Relaxed structures: Mg14GaSn

One point defect at a time was put into Mg14GaSn: Ga-on-Mg antisite (next to 12 Mg); Sn-on-Mg antisite (next to 1 Ga, 10 Mg and 1 Sn). The perfect cell has 32 atoms. Its lattice was held, and the atoms relaxed.

A neutral Ga-on-Mg antisite (next to 12 Mg) in Mg14GaSn (P-6m2), 32-atom cell, relaxed in r2SCAN:
{"group": "P3m1", "cell": {"a": 6.328, "c": 20.285}, "sites": [["Ga", "1a", 0, 0, 0.1242], ["Ga", "1b", "1/3", "2/3", 0.0008], ["Ga", "1b", "1/3", "2/3", 0.4986], ["Mg", "1a", 0, 0, 0.3734], ["Mg", "1a", 0, 0, 0.6247], ["Mg", "1a", 0, 0, 0.8769], ["Mg", "3d", 0.001, 0.5005, 0.8797], ["Mg", "3d", 0.0013, 0.5006, 0.6224], ["Mg", "3d", 0.0031, 0.5015, 0.1226], ["Mg", "3d", 0.3276, 0.1638, 0.0032], ["Mg", "3d", 0.3298, 0.1649, 0.2467], ["Mg", "3d", 0.3311, 0.1656, 0.499], ["Mg", "3d", 0.3335, 0.1668, 0.7511], ["Mg", "3d", 0.5, 0, 0.3756], ["Sn", "1b", "1/3", "2/3", 0.2494], ["Sn", "1b", "1/3", "2/3", 0.751]]}

A neutral Ga-on-Mg antisite (next to 12 Mg) in Mg14GaSn (P-6m2), 32-atom cell, relaxed in PBEsol:
{"group": "P3m1", "cell": {"a": 6.328, "c": 20.227}, "sites": [["Ga", "1a", 0, 0, 0.1241], ["Ga", "1b", "1/3", "2/3", 0.0005], ["Ga", "1b", "1/3", "2/3", 0.4988], ["Mg", "1a", 0, 0, 0.3734], ["Mg", "1a", 0, 0, 0.6248], ["Mg", "1a", 0, 0, 0.8768], ["Mg", "3d", 0.001, 0.5005, 0.8795], ["Mg", "3d", 0.0013, 0.5006, 0.6224], ["Mg", "3d", 0.0033, 0.5016, 0.1226], ["Mg", "3d", 0.3274, 0.1637, 0.0031], ["Mg", "3d", 0.3295, 0.1648, 0.2467], ["Mg", "3d", 0.331, 0.1655, 0.4991], ["Mg", "3d", 0.3335, 0.1667, 0.7511], ["Mg", "3d", 0.5, 0.0001, 0.3758], ["Sn", "1b", "1/3", "2/3", 0.2499], ["Sn", "1b", "1/3", "2/3", 0.7509]]}

A neutral Sn-on-Mg antisite (next to 1 Ga, 10 Mg and 1 Sn) in Mg14GaSn (P-6m2), 32-atom cell, relaxed in r2SCAN:
32
Lattice="6.3283 0 0 -3.1641 5.4805 0 0 0 20.2854" pbc="T T T"
Sn 2.01 2.493 2.518
Mg -1.224 2.615 2.456
Mg 0.288 5.233 2.456
Mg -2.967 5.367 2.538
Mg 4.698 0.941 5.102
Mg 1.504 0.979 5.11
Mg 3.068 3.688 5.11
Sn -0.152 3.742 5.22
Mg 6.239 0.052 7.648
Mg 3.072 0.062 7.706
Mg 1.473 2.803 7.698
Mg 4.646 2.789 7.706
Mg 1.49 0.955 10.158
Mg 4.68 0.951 10.164
Ga -0.079 3.699 10.174
Mg 3.082 3.712 10.158
Mg 3.103 0.027 12.618
Mg 1.513 2.78 12.626
Mg 4.693 2.78 12.618
Mg 6.267 0.035 12.67
Mg 1.552 0.934 15.202
Mg 4.719 0.929 15.188
Sn -0.029 3.67 15.17
Mg 3.132 3.669 15.202
Mg 3.17 0.003 17.746
Mg 4.746 2.734 17.746
Mg -3.146 5.47 17.724
Mg 1.57 2.747 17.79
Ga -0.028 3.67 20.128
Mg 4.831 0.864 20.224
Mg 1.635 0.879 20.282
Mg 3.22 3.625 20.282

A neutral Sn-on-Mg antisite (next to 1 Ga, 10 Mg and 1 Sn) in Mg14GaSn (P-6m2), 32-atom cell, relaxed in PBEsol:
32
Lattice="6.3283 0 0 -3.1642 5.4805 0 0 0 20.227" pbc="T T T"
Mg -1.304 2.647 2.462
Sn 1.91 2.551 2.494
Mg 0.22 5.286 2.462
Mg -3.021 5.398 2.528
Mg 4.723 0.927 5.088
Mg 1.535 0.958 5.086
Mg 3.102 3.672 5.086
Sn -0.113 3.719 5.19
Mg 6.26 0.039 7.62
Mg 3.092 0.048 7.682
Mg 1.496 2.79 7.671
Mg 4.669 2.778 7.682
Mg 1.503 0.947 10.126
Mg 4.694 0.944 10.133
Ga -0.07 3.694 10.139
Mg 3.096 3.706 10.126
Mg 3.11 0.022 12.583
Mg 6.274 0.032 12.635
Mg 1.52 2.776 12.586
Mg 4.7 2.776 12.583
Mg 4.721 0.928 15.147
Sn -0.03 3.671 15.131
Mg 1.554 0.933 15.156
Mg 3.133 3.669 15.156
Mg 3.17 0.001 17.701
Mg 1.571 2.747 17.735
Mg 4.748 2.735 17.701
Mg -3.15 5.472 17.673
Ga -0.01 3.66 20.105
Mg 1.631 0.877 20.219
Mg 4.822 0.869 20.18
Mg 3.22 3.63 20.219
